Relaxed structures: CaZrO3

In CaZrO3, every Zr atom was replaced by Ti, Sn or Hf. Each began in the structure of CaZrO3, and the atoms and the lattice relaxed within its symmetry.

CaTiO3 (Pm-3m), held on the lattice of CaZrO3, relaxed in r2SCAN (VASP):
{"group": "Pm-3m", "cell": {"a": 4.115}, "sites": [["Ca", "1a", 0, 0, 0], ["O", "3c", 0, 0.5, 0.5], ["Ti", "1b", 0.5, 0.5, 0.5]]}

CaTiO3 (Pm-3m), held on the lattice of CaZrO3, relaxed in PBEsol (VASP):
{"group": "Pm-3m", "cell": {"a": 4.101}, "sites": [["Ca", "1a", 0, 0, 0], ["O", "3c", 0, 0.5, 0.5], ["Ti", "1b", 0.5, 0.5, 0.5]]}

CaTiO3 (Pm-3m), held on the lattice of CaZrO3, relaxed in PBE (Quantum ESPRESSO):
{"group": "Pm-3m", "cell": {"a": 4.133}, "sites": [["Ca", "1a", 0, 0, 0], ["O", "3c", 0, 0.5, 0.5], ["Ti", "1b", 0.5, 0.5, 0.5]]}
